Tetragonal SrPt3P from first principles

This crystal was built from CaPt3P (I4mm) by replacing Ca by Sr.

The DFT code relaxed the cell in r2SCAN, with the DFT code's soft PAW datasets, plane waves to 500 eV, Gaussian smearing of 0.1 eV. A copy was also relaxed with the hybrid HSE06.

Computing times, on virtual CPUs of a shared AMD EPYC server
Method | k-points | One run
r2SCAN | 9×9×9 | 72 s on 1 CPU
r2SCAN+SOC | 9×9×9 | 2.2 min on 1 CPU
HSE06 | 7×7×7 | 62 s on 4 CPUs
One run is the wall time to compute the 5-atom cell from scratch, at fixed geometry with those k-points, plus any analysis of its bands, orbitals and charges, which differs between methods.

The formation energy's elemental references include orthorhombic P. The plasma energy is the unscreened one, from the bands' slopes on the Fermi surface, which was sampled on a fine grid of its own, and not on the k-mesh. It is not the plasmon's energy, which is shifted by transitions between bands. Among metals that have been measured, Drude fits to optical data mostly come within 10% of such values for simple and noble metals. They are up to about 40% lower for transition metals and their compounds, and lower still for strongly correlated ones. The mean over directions is a root mean square. Spin-orbit coupling can matter with Pt: in tests on metals with 5d elements, it lowered the plasma energy by 5% typically and 17% at most. The resistivity is only the part that phonons cause in a perfect, ordered crystal, by the Boltzmann equation with harmonic phonons and no thermal expansion. In tests, half of 74 compounds measured 1.1 to 2 times r2SCAN's value, or 1.2 to 2.1 times PBEsol's, in part from their defects. A quarter measured more, carbides often several times as much, and a few about a third less than was computed. Spin-orbit coupling is left out, and can matter with Pt: in tests with Ta, W, Re, Ir and Pt, leaving it out put the resistivity 4 to 36% low. With a mean free path under about 3 nm a real metal's resistivity begins to saturate. That is left out, and may be why PBEsol puts titanium's and vanadium's about 25% high. Vanadium's is 60% high in r2SCAN, which makes its coupling too strong. The mean over directions is the inverse of the mean conductivity, and is near a polycrystal's value. HSE06 tends to make a metal's bands too wide and its moments too large, so a GGA is often nearer to measurement.

The crystal is tetragonal (I4mm). Its primitive cell in fractional coordinates:
a, b, c = 4.133, 4.133, 6.103 Å; α, β, γ = 109.79°, 109.79°, 90°
P 0.3693 0.3693 0.7386
Sr 0.0013 0.0013 0.0025
Pt 0.5793 0.5793 0.1586
Pt 0.7594 0.2594 0.5188
Pt 0.2594 0.7594 0.5188

Property | Method and value
Formation energy (eV/atom) | r2SCAN gives −0.896, HSE06 gives −0.918
Volume per atom (Å³) | r2SCAN gives 18.31, HSE06 gives 18.21
Resistivity from phonons at 300 K (mean over directions), in μΩ cm | r2SCAN gives 96.9
Drude plasma energy (mean over directions), in eV | r2SCAN gives 3.73

It has no band gap in r2SCAN. It has none in HSE06 either. PBEsol in a DFT program disagrees on the resistivity from phonons at 300 K (mean over directions), giving 58.0 μΩ cm.

A sample of this composition has been made, with a cell that fits P4/nmm (quoted by Hu et al., 2016).

At 0 K, r2SCAN finds no imaginary vibration in a supercell of 320 atoms.